Relaxed structures: Lu2Si2O7

In Lu2Si2O7, every O atom was replaced by S or Se. Each began in the structure of Lu2Si2O7, and the atoms and the lattice relaxed within its symmetry.

Lu2Si2O7 (C2/m), relaxed in BLYP+D3 (SIESTA):
{"group": "C2/m", "cell": {"a": 6.863, "b": 8.899, "c": 4.756, "beta": 102.12}, "sites": [["Lu", "4g", 0, 0.3056, 0], ["O", "2c", 0, 0, 0.5], ["O", "4i", 0.1149, 0.5, 0.2813], ["O", "8j", 0.2374, 0.1531, 0.221], ["Si", "4i", 0.2203, 0, 0.4128]]}

Lu2Si2S7 (C2/m), unstable to distortion according to a learned potential, relaxed in r2SCAN (VASP):
{"group": "C2/m", "cell": {"a": 8.552, "b": 10.682, "c": 5.826, "beta": 102.25}, "sites": [["Lu", "4g", 0, 0.3049, 0], ["S", "2c", 0, 0, 0.5], ["S", "4i", 0.1027, 0.5, 0.271], ["S", "8j", 0.2471, 0.1665, 0.2208], ["Si", "4i", 0.2263, 0, 0.4094]]}

Lu2Si2S7 (C2/m), unstable to distortion according to a learned potential, relaxed in BLYP+D3 (SIESTA):
{"group": "C2/m", "cell": {"a": 8.699, "b": 10.658, "c": 5.868, "beta": 102.16}, "sites": [["Lu", "4g", 0, 0.2998, 0], ["S", "2c", 0, 0, 0.5], ["S", "4i", 0.1029, 0.5, 0.2605], ["S", "8j", 0.2481, 0.3277, 0.7732], ["Si", "4i", 0.2293, 0, 0.4126]]}

Lu2Si2Se7 (C2/m), unstable to distortion according to a learned potential, relaxed in BLYP+D3 (SIESTA):
{"group": "C2/m", "cell": {"a": 9.185, "b": 11.144, "c": 6.209, "beta": 102.5}, "sites": [["Lu", "4g", 0, 0.2988, 0], ["Se", "2c", 0, 0, 0.5], ["Se", "4i", 0.099, 0.5, 0.2561], ["Se", "8j", 0.2446, 0.3215, 0.7715], ["Si", "4i", 0.2316, 0, 0.4107]]}
